Computed properties of Ag2ScGaSe2Te2 (C2)

Ag2ScGaSe2Te2 was derived from Ag2InGaSe2Te2 (C2) by replacing In by Sc.

Our DFT code relaxed the cell in HSE06, with our DFT code's soft PAW datasets, plane waves to 420 eV, Gaussian smearing of 0.02 eV, and energies, forces and stresses corrected to twice the k-points along each axis by r2SCAN's change. A copy was also relaxed with r2SCAN (our DFT code) and the machine-learned potential PET-MAD-S 1.6.

Computing times, on virtual CPUs of a shared AMD EPYC server
Method | k-points | One run
HSE06 (our DFT code) | 3×3×3 | 2 min on 1 CPU
r2SCAN (our DFT code) | 5×5×6 | 1.9 min on 1 CPU
r2SCAN+D3(BJ)-ATM (our DFT code) | 5×5×6 | 90 s on 1 CPU
B3PW91 (VASP) | 3×3×4 | not given
PET-MAD-S 1.6 | n/a | under 1 s on 1 CPU
One run is the wall time to compute the 8-atom cell from scratch, at fixed geometry with those k-points, plus any analysis of its bands, orbitals and charges, which differs between methods. Semilocal runs correct the energies, forces and stresses of HSE06 (our DFT code) for a coarse k-mesh, and a single run's time leaves them out.

Spin-orbit coupling is left out of the properties listed below, though the crystal holds Te. The HSE06 k-mesh is coarse, which can put its gap about 0.05 eV off.

Band gap (eV): HSE06 gives 1.88, r2SCAN gives 1.28
Formation energy (eV/atom): HSE06 gives −0.731, r2SCAN gives −0.690, PET-MAD-S 1.6 gives −0.692
Volume per atom (Å³): HSE06 gives 29.40, r2SCAN gives 29.10, PET-MAD-S 1.6 gives 29.05
Bulk modulus (GPa): PET-MAD-S 1.6 gives 47
Harmonic-mean electron mass (m_e): r2SCAN gives 0.786
Harmonic-mean hole mass (m_e): r2SCAN gives 0.68

In HSE06 the gap is indirect.

At 0 K, HSE06 finds no imaginary vibration at the zone centre, though PBEsol in our DFT code finds almost no stiffness against one strain.

The crystal is monoclinic (C2). Its primitive cell in fractional coordinates:
a, b, c = 7.516, 7.516, 6.259 Å; α, β, γ = 115.12°, 115.12°, 107.38°
Ga 0.7415 0.2585 0.5
Se 0.8458 0.5999 0.9532
Se 0.4001 0.1542 0.0468
Ag 0.0019 0.9981 0
Ag 0.2308 0.7692 0.5
Sc 0.5123 0.4877 0
Te 0.1101 0.3822 0.5095
Te 0.6178 0.8899 0.4905